Relaxed structures: Ga3Se2S

Sheets with different numbers of layers were taken from layered Ga3Se2S, stacked as in the bulk. Each sheet stands free in vacuum, and its atoms and in-plane lattice relaxed.

Ga3Se2S (Cm), relaxed in PBE+D3(BJ) (GPAW):
{"group": "Cm", "cell": {"a": 19.03, "b": 3.725, "c": 9.007, "beta": 117.19}, "sites": [["Ga", "2a", 0.0023, 0, 0.994], ["Ga", "2a", 0.0739, 0, 0.8266], ["Ga", "2a", 0.1711, 0.5, 0.3277], ["Ga", "2a", 0.2375, 0.5, 0.1496], ["Ga", "2a", 0.3339, 0, 0.6542], ["Ga", "2a", 0.4056, 0, 0.4866], ["S", "2a", 0.2133, 0, 0.9684], ["S", "2a", 0.2503, 0.5, 0.6203], ["Se", "2a", 0.0523, 0.5, 0.6305], ["Se", "2a", 0.081, 0, 0.3026], ["Se", "2a", 0.3835, 0.5, 0.2893], ["Se", "2a", 0.4107, 0, 0.9618]]}

A sheet of Ga3Se2S (Cm), 1 layer, relaxed in PBE+D3(BJ) (GPAW):
12
Lattice="9.8238 -0.004 0 -0.7054 3.6593 0 0 0 17.863" pbc="T T F"
Se 6.236 1.202 6.507
Se 9.108 3.653 6.467
S 2.767 2.431 6.659
Ga 2.095 0.404 7.707
Ga 8.386 1.616 7.678
Ga 4.833 2.829 7.733
Ga 8.411 1.621 10.135
Ga 2.039 0.393 10.161
Ga 4.861 2.835 10.188
S 9.073 3.647 11.193
Se 6.309 1.216 11.379
Se 2.729 2.424 11.394

A sheet of Ga3Se2S (Cm), 2 layers, relaxed in PBE+D3(BJ) (GPAW):
24
Lattice="9.8286 -0.0036 0 -0.7056 3.6604 0 0 0 25.7414" pbc="T T F"
Se 6.246 1.204 6.492
Se 9.108 3.654 6.451
S 2.767 2.432 6.643
Ga 2.091 0.403 7.687
Ga 8.394 1.618 7.67
Ga 4.836 2.83 7.709
Ga 2.029 0.391 10.139
Ga 8.421 1.623 10.128
Ga 4.866 2.836 10.161
S 9.077 3.648 11.192
Se 6.311 1.217 11.351
Se 2.73 2.424 11.358
Se 1.976 0.381 14.412
Se 4.849 2.833 14.385
S 8.342 1.608 14.54
Ga 4.121 0.794 15.586
Ga 0.57 2.008 15.629
Ga 6.969 3.242 15.593
Ga 4.152 0.8 18.037
Ga 6.908 3.23 18.048
Ga 0.6 2.014 18.084
S 4.823 2.828 19.084
Se 2.048 0.395 19.277
Se 8.296 1.599 19.288
